Co2CuSn4 (C2/m)

This crystal was built from Ni2CuAl4 (C2/m; itself made from Al by substitution) by replacing Ni by Co, then replacing Al by Sn.

Method
We optimised the atoms and lattice with plane-wave r2SCAN in our DFT code, keeping the symmetry. We then ran the hybrid HSE06 (our DFT code) on the result. For comparison we relaxed it with PBEsol (our DFT code) and the machine-learned potential PET-OMat-S.

Computing times, on virtual CPUs of a shared AMD EPYC server
Method | k-points | One run
r2SCAN (our DFT code) | 15×15×6 | 2.9 min on 2 CPUs
r2SCAN (VASP) | 15×15×6 | not given
PBEsol (our DFT code) | 15×15×6 | 1.7 min on 2 CPUs
r2SCAN+rVV10 (our DFT code) | 15×15×6 | 2.3 min on 2 CPUs
HSE06 (our DFT code) | 12×12×5 | 1.9 min on 16 CPUs
HSE12s (our DFT code) | 12×12×5 | 98 s on 16 CPUs
PET-OMat-S | n/a | under 1 s on 1 CPU
PBEsol+DMFT (w2dynamics) | 12×12×4 | not given
One run is the wall time to compute the 7-atom cell from scratch, at fixed geometry with those k-points, plus any analysis of its bands, orbitals and charges, which differs between methods. DMFT's k-points and times are for primitive cells, which can have fewer atoms, and one run covers its bands and all the iterations of its loop.

An atom moved by 1.2 Å as the cell relaxed, so its bonds may not be those that it was built with. The cell's proportions changed by 36% as it relaxed. A machine-learned potential finds that this structure, once disturbed, distorts and gains at least 34 meV per atom. The properties listed below are for a state with no moment on Co. HSE06 tends to make a metal's bands too wide and its moments too large, so a GGA is often nearer to measurement. The density of states is a broadened average over interpolated bands, and can be 20% or more from the value at the Fermi level itself.

Properties
Formation energy (eV/atom): r2SCAN gives 0.324, PBEsol gives 0.145, PET-OMat-S gives 0.152
Volume per atom (Å³): r2SCAN gives 20.27, PBEsol gives 19.82, PET-OMat-S gives 20.92
Density of states at E_F (states/eV per atom): r2SCAN gives 0.66, HSE06 gives 0.48, PBEsol gives 0.71
Highest phonon at Γ (cm⁻¹): PBEsol gives 242, PET-OMat-S gives 228

It has no band gap in r2SCAN. It has none in HSE06 or HSE12s either. Dynamical mean-field theory (PBEsol+DMFT in w2dynamics; U = 7.3 eV and J = 0.88 eV on Co d) describes the paramagnet at 600 K. Such results depend on U and J. The paramagnet is a Fermi liquid. It has a mass enhancement of 1.5 and no large unscreened d moment.

Stability
At 0 K, PBEsol finds no imaginary vibration at the zone centre, though PET-OMat-S finds it unstable against strain. In r2SCAN it is unstable against its elements.

Structure
The crystal is monoclinic (C2/m). Its primitive cell in extended XYZ format, in Å:
7
Lattice="5.8107 -1.5263 -0.3899 5.8107 1.5263 -0.3899 -1.2504 0 8.0832" pbc="T T T"
Sn 10.294 0 5.864
Sn 0.077 0 1.439
Sn 3.232 0 2.111
Sn 7.139 0 5.192
Co 7.156 0 2.66
Co 3.215 0 4.643
Cu -0.625 0 4.042